Relaxed structures: MnNiZn2Te4

Biaxial strain was applied to MnNiZn2Te4 in the (001) plane. Positive strain is tensile. Indices refer to the conventional cell of the ordered crystal (Pmm2). On the tetragonal axes of the simpler crystal in which Mn and Ni aren't told apart, (001) is of the type {001}. The atoms and the rest of the lattice relaxed, so that the only stress is the imposed one.

MnNiZn2Te4 (Pmm2), -2% biaxial strain in the (001) plane, spin-polarized, relaxed in PBE (VASP) (doubtful):
{"group": "Pmm2", "cell": {"a": 4.231, "b": 8.414, "c": 6.28}, "sites": [["Mn", "1c", 0.5, 0, 0.5094], ["Ni", "1d", 0.5, 0.5, 0.4903], ["Te", "1a", 0, 0, 0.2433], ["Te", "1b", 0, 0.5, 0.2731], ["Te", "2h", 0.5, 0.2646, 0.742], ["Zn", "2g", 0, 0.26, 0]]}

MnNiZn2Te4 (Pmm2), -1% biaxial strain in the (001) plane, spin-polarized, relaxed in PBE (VASP) (doubtful):
{"group": "Pmm2", "cell": {"a": 4.274, "b": 8.5, "c": 6.194}, "sites": [["Mn", "1c", 0.5, 0, 0.5095], ["Ni", "1d", 0.5, 0.5, 0.49], ["Te", "1a", 0, 0, 0.2433], ["Te", "1b", 0, 0.5, 0.2746], ["Te", "2h", 0.5, 0.2644, 0.7413], ["Zn", "2g", 0, 0.2599, 0]]}

MnNiZn2Te4 (Pmm2), +1% biaxial strain in the (001) plane, spin-polarized, relaxed in PBE (VASP) (doubtful):
{"group": "Pmm2", "cell": {"a": 4.361, "b": 8.672, "c": 6.028}, "sites": [["Mn", "1c", 0.5, 0, 0.5093], ["Ni", "1d", 0.5, 0.5, 0.4898], ["Te", "1a", 0, 0, 0.2433], ["Te", "1b", 0, 0.5, 0.277], ["Te", "2h", 0.5, 0.2641, 0.7402], ["Zn", "2g", 0, 0.26, 0.0001]]}

MnNiZn2Te4 (Pmm2), +2% biaxial strain in the (001) plane, spin-polarized, relaxed in PBE (VASP) (doubtful):
{"group": "Pmm2", "cell": {"a": 4.404, "b": 8.758, "c": 5.951}, "sites": [["Mn", "1c", 0.5, 0, 0.5091], ["Ni", "1d", 0.5, 0.5, 0.4895], ["Te", "1a", 0, 0, 0.2433], ["Te", "1b", 0, 0.5, 0.2781], ["Te", "2h", 0.5, 0.264, 0.7398], ["Zn", "2g", 0, 0.2599, 0.0002]]}

MnNiZn2Te4 (Pmm2), +2% biaxial strain in the (001) plane, other dimensions held, spin-polarized, relaxed in PBE (VASP) (doubtful):
{"group": "Pmm2", "cell": {"a": 4.404, "b": 8.758, "c": 6.105}, "sites": [["Mn", "1c", 0.5, 0, 0.5085], ["Ni", "1d", 0.5, 0.5, 0.4903], ["Te", "1a", 0, 0, 0.243], ["Te", "1b", 0, 0.5, 0.2769], ["Te", "2h", 0.5, 0.2642, 0.7404], ["Zn", "2g", 0, 0.2599, 0.0002]]}
